Relaxed structures: ScInAl2S6

In ScInAl2S6, one Al atom in 8 (site 1 of 2) was replaced by Ga, Ge or Hg. All runs used one cell of 40 atoms, in which the atoms and the lattice relaxed.

ScInAl2S6 (R3), relaxed in r2SCAN (VASP):
{"group": "R3", "cell": {"a": 6.298, "c": 16.948}, "sites": [["Al", "3a", 0, 0, 0.151], ["Al", "3a", 0, 0, 0.3484], ["In", "3a", 0, 0, 0.8551], ["S", "9b", 0.0024, 0.329, 0.748], ["S", "9b", 0.0119, 0.7185, 0.2484], ["Sc", "3a", 0, 0, 0.6562]]}

Ga substituting for Al (site 1 of 2) in ScInAl2S6 (R3), 1 in 8, relaxed in r2SCAN (VASP):
{"group": "R3", "cell": {"a": 12.611, "c": 16.974}, "sites": [["Al", "3a", 0, 0, 0.8484], ["Al", "9b", 0, 0.5002, 0.6515], ["Al", "9b", 0.0011, 0.5003, 0.8485], ["Ga", "3a", 0, 0, 0.6462], ["In", "3a", 0, 0, 0.1456], ["In", "9b", "1/6", 0.3338, 0.478], ["S", "9b", 0.0011, 0.8369, 0.2521], ["S", "9b", 0.0016, 0.3316, 0.5859], ["S", "9b", 0.0027, 0.829, 0.5847], ["S", "9b", 0.006, 0.6468, 0.7514], ["S", "9b", 0.0064, 0.1478, 0.7526], ["S", "9b", 0.0203, 0.1923, 0.0851], ["S", "9b", 0.1681, 0.6701, 0.5857], ["S", "9b", 0.1728, 0.48, 0.0853], ["Sc", "3a", 0, 0, 0.3442], ["Sc", "9b", 0.1666, 0.3343, 0.6777]]}

Ga substituting for Al (site 1 of 2) in ScInAl2S6 (R3), 1 in 8, relaxed in PBEsol (Quantum ESPRESSO):
{"group": "R3", "cell": {"a": 12.548, "c": 16.856}, "sites": [["Al", "3a", 0, 0, 0.8484], ["Al", "9b", 0, 0.5002, 0.6515], ["Al", "9b", 0.001, 0.5004, 0.8486], ["Ga", "3a", 0, 0, 0.6462], ["In", "3a", 0, 0, 0.1453], ["In", "9b", 0.1666, 0.3338, 0.4776], ["S", "9b", 0.0016, 0.8378, 0.2525], ["S", "9b", 0.002, 0.3311, 0.5862], ["S", "9b", 0.0033, 0.8286, 0.5851], ["S", "9b", 0.0072, 0.6476, 0.7514], ["S", "9b", 0.0076, 0.1484, 0.7524], ["S", "9b", 0.0195, 0.1927, 0.0852], ["S", "9b", 0.1685, 0.6709, 0.5859], ["S", "9b", 0.1741, 0.4808, 0.0853], ["Sc", "3a", 0, 0, 0.3436], ["Sc", "9b", 0.1666, 0.3345, 0.6771]]}

Ge substituting for Al (site 1 of 2) in ScInAl2S6 (R3), 1 in 8, spin-polarized, relaxed in r2SCAN (VASP):
{"group": "R3", "cell": {"a": 12.638, "c": 16.994}, "sites": [["Al", "3a", 0, 0, 0.8499], ["Al", "9b", 0.0027, 0.5015, 0.8479], ["Al", "9b", 0.1666, 0.3335, 0.9844], ["Ge", "3a", 0, 0, 0.6496], ["In", "3a", 0, 0, 0.1455], ["In", "9b", 0.0004, 0.5007, 0.1447], ["S", "9b", 0.0003, 0.8371, 0.2518], ["S", "9b", 0.0009, 0.3309, 0.586], ["S", "9b", 0.0029, 0.8247, 0.584], ["S", "9b", 0.0062, 0.6468, 0.7505], ["S", "9b", 0.008, 0.1507, 0.7545], ["S", "9b", 0.0206, 0.192, 0.0848], ["S", "9b", 0.1681, 0.1652, 0.9188], ["S", "9b", 0.1729, 0.4799, 0.0855], ["Sc", "3a", 0, 0, 0.3444], ["Sc", "9b", 0.1667, 0.3349, 0.6774]]}

Ge substituting for Al (site 1 of 2) in ScInAl2S6 (R3), 1 in 8, spin-polarized, relaxed in PBEsol (Quantum ESPRESSO) (doubtful):
{"group": "R3", "cell": {"a": 12.572, "c": 16.87}, "sites": [["Al", "3a", 0, 0, 0.8499], ["Al", "9b", 0.0024, 0.5014, 0.8479], ["Al", "9b", 0.1667, 0.3336, 0.9844], ["Ge", "3a", 0, 0, 0.65], ["In", "3a", 0, 0, 0.1449], ["In", "9b", 0.0001, 0.5004, 0.1445], ["S", "9b", 0.0009, 0.838, 0.2521], ["S", "9b", 0.0015, 0.3305, 0.5861], ["S", "9b", 0.0035, 0.8252, 0.5845], ["S", "9b", 0.0071, 0.6475, 0.7506], ["S", "9b", 0.0096, 0.1515, 0.7545], ["S", "9b", 0.0198, 0.1924, 0.0845], ["S", "9b", 0.1685, 0.6706, 0.5858], ["S", "9b", 0.1739, 0.4807, 0.0854], ["Sc", "3a", 0, 0, 0.3437], ["Sc", "9b", 0.1665, 0.3346, 0.6769]]}

Hg substituting for Al (site 1 of 2) in ScInAl2S6 (R3), 1 in 8, spin-polarized, relaxed in r2SCAN (VASP):
{"group": "R3", "cell": {"a": 12.677, "c": 17.079}, "sites": [["Al", "3a", 0, 0, 0.8491], ["Al", "9b", 0.0017, 0.5013, 0.6511], ["Al", "9b", 0.0081, 0.5043, 0.847], ["Hg", "3a", 0, 0, 0.5927], ["In", "3a", 0, 0, 0.1466], ["In", "9b", 0.1649, 0.8302, 0.4792], ["S", "9b", 0.0004, 0.8081, 0.5844], ["S", "9b", 0.0045, 0.336, 0.2556], ["S", "9b", 0.0075, 0.1519, 0.76], ["S", "9b", 0.0082, 0.6475, 0.7496], ["S", "9b", 0.02, 0.1909, 0.0855], ["S", "9b", 0.1624, 0.1603, 0.2524], ["S", "9b", 0.1668, 0.1633, 0.9219], ["S", "9b", 0.1732, 0.4805, 0.0882], ["Sc", "3a", 0, 0, 0.3457], ["Sc", "9b", 0.0022, 0.4973, 0.347]]}

Hg substituting for Al (site 1 of 2) in ScInAl2S6 (R3), 1 in 8, spin-polarized, relaxed in PBEsol (Quantum ESPRESSO):
{"group": "R3", "cell": {"a": 12.599, "c": 16.953}, "sites": [["Al", "3a", 0, 0, 0.8489], ["Al", "9b", 0.0016, 0.5012, 0.6511], ["Al", "9b", 0.0077, 0.5041, 0.8471], ["Hg", "3a", 0, 0, 0.6001], ["In", "3a", 0, 0, 0.1464], ["In", "9b", 0.1661, 0.8311, 0.4788], ["S", "9b", 0.001, 0.8084, 0.5849], ["S", "9b", 0.005, 0.3367, 0.2554], ["S", "9b", 0.008, 0.1512, 0.7583], ["S", "9b", 0.0091, 0.6485, 0.7498], ["S", "9b", 0.0192, 0.191, 0.0851], ["S", "9b", 0.1614, 0.16, 0.2528], ["S", "9b", 0.1676, 0.1627, 0.9219], ["S", "9b", 0.1745, 0.4808, 0.088], ["Sc", "3a", 0, 0, 0.3457], ["Sc", "9b", 0.0026, 0.4971, 0.3465]]}
